Relaxed structures: LaRu2P2

Films of LaRu2P2 with (101) faces were cut to different thicknesses. Each has the bulk's composition, and bare surfaces. Indices refer to the conventional cell of the ordered crystal (I4/mmm). The in-plane lattice was held at the bulk's, and all atoms relaxed.

LaRu2P2 (I4/mmm), relaxed in PW91 (VASP):
{"group": "I4/mmm", "cell": {"a": 4.054, "c": 10.889}, "sites": [["La", "2a", 0, 0, 0], ["P", "4e", 0, 0, 0.3572], ["Ru", "4d", 0, 0.5, 0.25]]}

The (101) surface of LaRu2P2 (I4/mmm), 3.8 Å film, relaxed in PBE (GPAW):
5
Lattice="6.1459 -0.0022 0 -1.3324 3.8235 0 0 0 15.7068" pbc="T T F"
P -0.182 2.081 6.676
Ru 1.457 0.508 6.928
La 3.483 3.358 7.853
Ru 0.695 2.386 8.779
P 2.333 0.813 9.031

The (101) surface of LaRu2P2 (I4/mmm), 3.8 Å film, relaxed in PW91 (VASP):
5
Lattice="6.1522 -0.0028 0 -1.3342 3.8285 0 0 0 15.7068" pbc="T T F"
P -0.189 2.081 6.68
Ru 1.446 0.504 6.931
La 3.486 3.361 7.853
Ru 0.708 2.393 8.776
P 2.343 0.817 9.027
